Crystal record: Mg2CrMoO8 (Amm2)

Mg2CrMoO8 was built from MgCrO4 (Cmcm) by replacing 50% of the Cr by Mo in an ordered pattern.

Method
Structure relaxed by PBEsol in the program VASP. Also run on that structure: the hybrid HSEsol (VASP). Relaxed separately: the machine-learned potential SevenNet-l3i5.

Computing times, on virtual CPUs of a shared server
Method | k-points | One run
PBEsol (VASP) | 6×6×4 | 3.7 min on 1 CPU
r2SCAN (VASP) | 6×6×4 | 5.9 min on 2 CPUs
HSEsol (VASP) | 3×3×3 | 10 min on 8 CPUs
SevenNet-l3i5 | n/a | under 1 s on 1 CPU
One run is the wall time to compute the 12-atom cell from scratch, at fixed geometry with those k-points, plus any analysis of its bands, orbitals and charges, which differs between methods.

The properties listed below are for a state with no moment on Cr.

Structure
Orthorhombic, Amm2 (No. 38), with a = 6.349 Å, b = 5.623 Å, c = 8.457 Å
O 4d (0, 0.264, 0.478), 4e (1/2, 0.253, 0.028), 4c (0.223, 0, 0.239), 4c (0.294, 0, 0.754)
Mg 4c (0.253, 0, 0.001)
Mo 2a (0, 0, 0.358)
Cr 2b (1/2, 0, 0.642)

Mg has 6 O at 2.03 to 2.13 Å; Cr has 4 O at 1.62 to 1.69 Å; Mo has 4 O at 1.73 to 1.80 Å.

Stability
At 0 K, SevenNet-l3i5 finds no imaginary vibration in a supercell of 48 atoms. Its PBEsol energy of mixing from MgCrO4 and MgMoO4 in the Cmcm structure is +5 meV/atom.

Properties
Band gap (eV): PBEsol gives 2.58, HSEsol gives 3.96
Formation energy (eV/atom): PBEsol gives −2.286
Volume per atom (Å³): PBEsol gives 12.58, SevenNet-l3i5 gives 13.31
Bulk modulus (GPa): SevenNet-l3i5 gives 57
Harmonic-mean electron mass (m_e): PBEsol gives 3.098
Harmonic-mean hole mass (m_e): PBEsol gives 2.47

In PBEsol the gap is direct; the valence edge is mainly O p; the conduction edge is mainly Cr d.